Crystal record: Bi6TeSe5 (P3m1)

The starting structure is that of BiSe (P-3m1), with 1/6 of the Se replaced by Te in one ordered arrangement.

How was it computed?
PBE+D3(BJ): plane-wave DFT (VASP), gave the structure
B3LYP: hybrid DFT (VASP), at the PBE+D3(BJ) geometry

Computing times, on virtual CPUs of a shared server
Method | k-points | One run
PBE+D3(BJ) (VASP) | 7×7×1 | 3.7 min on 2 CPUs
TPSS (VASP) | 7×7×1 | 10 min on 12 CPUs
B3LYP (VASP) | 4×4×1 | 4.4 min on 16 CPUs
One run is the wall time to compute the 12-atom cell from scratch, at fixed geometry with those k-points, plus any analysis of its bands, orbitals and charges, which differs between methods.

Spin-orbit coupling is left out of the properties listed below, though the crystal holds Bi and Te.

Where are the atoms?
data_Bi6TeSe5
_symmetry_space_group_name_H-M 'P3m1'
_symmetry_Int_Tables_number 156
_cell_length_a 4.253
_cell_length_b 4.253
_cell_length_c 22.862
_cell_angle_alpha 90
_cell_angle_beta 90
_cell_angle_gamma 120
loop_
_atom_site_label
_atom_site_fract_x
_atom_site_fract_y
_atom_site_fract_z
Se1 0 0 0.6491
Se2 0.6667 0.3333 0.1974
Se3 0.3333 0.6667 0.7963
Se4 0.6667 0.3333 0.9447
Se5 0.3333 0.6667 0.0498
Te1 0 0 0.3569
Bi1 0.6667 0.3333 0.4695
Bi2 0.3333 0.6667 0.5469
Bi3 0.6667 0.3333 0.717
Bi4 0.3333 0.6667 0.2777
Bi5 0 0 0.8792
Bi6 0 0 0.1155

What does the calculation predict?
Method | Band gap (eV) | Formation energy (eV/atom) | Volume per atom (Å³)
PBE+D3(BJ) | 0.00 | −0.310 | 29.84
B3LYP | 0.47 | n/a | n/a

It has no band gap in PBE+D3(BJ).